Relaxed structures: Ga

Biaxial strain was applied to pure Ga in the (100) plane. Positive strain is tensile. The atoms and the rest of the lattice relaxed, so that the only stress is the imposed one.

Ga (Cmce), relaxed in PBE+rVV10L (VASP):
{"group": "Cmce", "cell": {"a": 4.581, "b": 7.672, "c": 4.518}, "sites": [["Ga", "8f", 0, 0.156, 0.9158]]}

Ga (Cmce), +1.2% biaxial strain in the (100) plane, relaxed in PBE (GPAW):
{"group": "Cmce", "cell": {"a": 4.565, "b": 7.851, "c": 4.63}, "sites": [["Ga", "8f", 0, 0.156, 0.9207]]}

Ga (Cmce), +1.2% biaxial strain in the (100) plane, relaxed in PBE+rVV10L (VASP):
{"group": "Cmce", "cell": {"a": 4.515, "b": 7.766, "c": 4.573}, "sites": [["Ga", "8f", 0, 0.1556, 0.9197]]}

Ga (Cmce), +1.2% biaxial strain in the (100) plane, relaxed in PBEsol (SIESTA):
{"group": "Cmce", "cell": {"a": 4.484, "b": 7.712, "c": 4.544}, "sites": [["Ga", "8f", 0, 0.156, 0.9194]]}

Ga (Cmce), +2.4% biaxial strain in the (100) plane, relaxed in PBE (GPAW):
{"group": "Cmce", "cell": {"a": 4.505, "b": 7.944, "c": 4.685}, "sites": [["Ga", "8f", 0, 0.1557, 0.0768]]}

Ga (Cmce), +2.4% biaxial strain in the (100) plane, relaxed in PBE+rVV10L (VASP):
{"group": "Cmce", "cell": {"a": 4.456, "b": 7.858, "c": 4.627}, "sites": [["Ga", "8f", 0, 0.1553, 0.0779]]}

Ga (Cmce), +2.4% biaxial strain in the (100) plane, relaxed in PBEsol (SIESTA):
{"group": "Cmce", "cell": {"a": 4.422, "b": 7.804, "c": 4.597}, "sites": [["Ga", "8f", 0, 0.1555, 0.0782]]}

Ga (Cmce), +3.6% biaxial strain in the (100) plane, relaxed in PBE (GPAW) (doubtful):
{"group": "Cmce", "cell": {"a": 4.451, "b": 8.037, "c": 4.74}, "sites": [["Ga", "8f", 0, 0.1551, 0.0749]]}

Ga (Cmce), +3.6% biaxial strain in the (100) plane, relaxed in PBE+rVV10L (VASP):
{"group": "Cmce", "cell": {"a": 4.411, "b": 7.95, "c": 4.681}, "sites": [["Ga", "8f", 0, 0.1548, 0.0763]]}

Ga (Cmce), +3.6% biaxial strain in the (100) plane, relaxed in PBEsol (SIESTA):
{"group": "Cmce", "cell": {"a": 4.367, "b": 7.895, "c": 4.651}, "sites": [["Ga", "8f", 0, 0.155, 0.0758]]}

Ga (Cmce), +3.6% biaxial strain in the (100) plane, other dimensions held, relaxed in PBE (GPAW):
{"group": "Cmce", "cell": {"a": 4.628, "b": 8.037, "c": 4.74}, "sites": [["Ga", "8f", 0, 0.1566, 0.0772]]}

Ga (Cmce), +3.6% biaxial strain in the (100) plane, other dimensions held, relaxed in PBE+rVV10L (VASP):
{"group": "Cmce", "cell": {"a": 4.579, "b": 7.95, "c": 4.681}, "sites": [["Ga", "8f", 0, 0.1561, 0.0788]]}

Ga (Cmce), +3.6% biaxial strain in the (100) plane, other dimensions held, relaxed in PBEsol (SIESTA):
{"group": "Cmce", "cell": {"a": 4.545, "b": 7.895, "c": 4.651}, "sites": [["Ga", "8f", 0, 0.1563, 0.0795]]}
